Computed properties of K4Cl2IBr (P2/c)

K4Cl2IBr was built from K2ClBr (R-3m; itself made from KCl by substitution) by making a 2 + 2 superlattice of Br and I (11-20) planes ({110} on the underlying cubic axes).

How was it computed?
LDA: plane-wave DFT (VASP), gave the structure
PBE0@PBE: hybrid DFT (GPAW), at the LDA geometry
MACE-MPA-0: machine-learned potential, relaxed for itself

Computing times, on virtual CPUs of a shared server
Method | k-points | One run
LDA (VASP) | 4×4×3 | not given
PBE0@PBE (GPAW) | 2×2×2 | 6.2 min on 4 CPUs
MACE-MPA-0 | n/a | under 1 s on 1 CPU
One run is the wall time to compute the 16-atom cell from scratch, at fixed geometry with those k-points, plus any analysis of its bands, orbitals and charges, which differs between methods.

Spin-orbit coupling is left out of the properties listed below, though the crystal holds I. The formation energy's elemental references include the Br2 molecule and the I2 molecule.

Where are the atoms?
The crystal is monoclinic, P2/c (No. 13), with a = 7.794 Å, b = 8.967 Å, c = 7.763 Å, β = 109.4°. Its sites are Cl 2f (1/2, 0.627, 1/4), 2f (1/2, 0.123, 1/4); K 4g (0.278, 0.367, 0.003), 4g (0.265, 0.117, 0.512); I 2e (0, 0.375, 1/4); Br 2e (0, 0.124, 3/4).

What does the calculation predict?
Property | Method and value
Band gap (eV) | LDA gives 3.93, PBE0@PBE gives 6.11
Formation energy (eV/atom) | LDA gives −1.984, MACE-MPA-0 gives −1.896
Volume per atom (Å³) | LDA gives 31.98, MACE-MPA-0 gives 37.04
Bulk modulus (GPa) | MACE-MPA-0 gives 15
Harmonic-mean electron mass (m_e) | LDA gives 0.365

In LDA the gap is direct in this ordered cell; the valence edge is mainly I p; the conduction edge is mainly K s and Cl s.

What is known of its stability?
At 0 K, MACE-MPA-0 finds no imaginary vibration in a supercell of 64 atoms.